Cubic Pt2BeGe from first principles

This crystal was built from Co2MnGa (Fm-3m) by replacing Co by Pt, then replacing Mn by Be, then replacing Ga by Ge.

We optimised the atoms and lattice with plane-wave PBEsol in VASP, keeping the symmetry. For comparison we relaxed it with the machine-learned potential SevenNet-0, r2SCAN (VASP) and PBE (GPAW).

Computing times, on virtual CPUs of a shared server
Method | k-points | One run
PBEsol (VASP) | 11×11×11 | not given
PBE (GPAW) | 11×11×11 | 35 s on 2 CPUs
r2SCAN (VASP) | 11×11×11 | not given
SevenNet-0 | n/a | under 1 s on 1 CPU
One run is the wall time to compute the 4-atom cell from scratch, at fixed geometry with those k-points, plus any analysis of its bands, orbitals and charges, which differs between methods.

A machine-learned potential finds that this structure, once disturbed, distorts and gains at least 123 meV per atom. The density of states is a broadened average over interpolated bands, and can be 20% or more from the value at the Fermi level itself. The Fermi velocity is from interpolated bands, which at times puts it 10 to 20% too low.

The crystal is cubic (Fm-3m). Its primitive cell in fractional coordinates:
a, b, c = 4.238, 4.238, 4.238 Å; α, β, γ = 60°, 60°, 60°
Be 0.5 0.5 0.5
Pt 0.25 0.25 0.25
Pt 0.75 0.75 0.75
Ge 0 0 0

Formation energy (eV/atom): PBEsol gives −0.330, SevenNet-0 gives −0.329, r2SCAN gives −0.272, PBE gives −0.289
Volume per atom (Å³): PBEsol gives 13.45, SevenNet-0 gives 14.08, r2SCAN gives 13.61, PBE gives 13.94
Density of states at E_F (states/eV per atom): PBEsol gives 0.50, r2SCAN gives 0.45, PBE gives 0.51
Highest phonon at Γ (cm⁻¹): PBEsol gives 254, SevenNet-0 gives 104
Mean Fermi velocity (10⁵ m/s): PBEsol gives 6.4, r2SCAN gives 6.9, PBE gives 6.2

It has no band gap in PBEsol, and the states at the Fermi level are mainly Pt d.

At 0 K, PBEsol finds no imaginary vibration at the zone centre, though SevenNet-0 finds it unstable, with imaginary vibration at the zone centre (down to 181i cm⁻¹).